Relaxed structures: DyPtSb

In DyPtSb, a fraction x of the Sb atoms was replaced by Bi. Every composition used one cell of 12 atoms with 4 of these sites, and the atoms and the lattice relaxed.

Dy2Pt2BiSb (P-4m2), spin-polarized, relaxed in PBEsol:
{"group": "P-4m2", "cell": {"a": 4.661, "c": 6.618}, "sites": [["Bi", "1d", 0, 0, 0.5], ["Dy", "1a", 0, 0, 0], ["Dy", "1c", 0.5, 0.5, 0.5], ["Pt", "2g", 0, 0.5, 0.7594], ["Sb", "1b", 0.5, 0.5, 0]]}
